Relaxed structures: MnFePd6

In MnFePd6, every Pd atom was replaced by Ni or Pt. Each began in the structure of MnFePd6, and the atoms and the lattice relaxed within its symmetry.

MnFeNi6 (P4/mmm), held on the lattice of MnFePd6, spin-polarized, relaxed in PBEsol (VASP):
{"group": "P4/mmm", "cell": {"a": 3.841, "c": 7.664}, "sites": [["Fe", "1a", 0, 0, 0], ["Mn", "1b", 0, 0, 0.5], ["Ni", "1c", 0.5, 0.5, 0], ["Ni", "1d", 0.5, 0.5, 0.5], ["Ni", "4i", 0, 0.5, 0.2377]]}
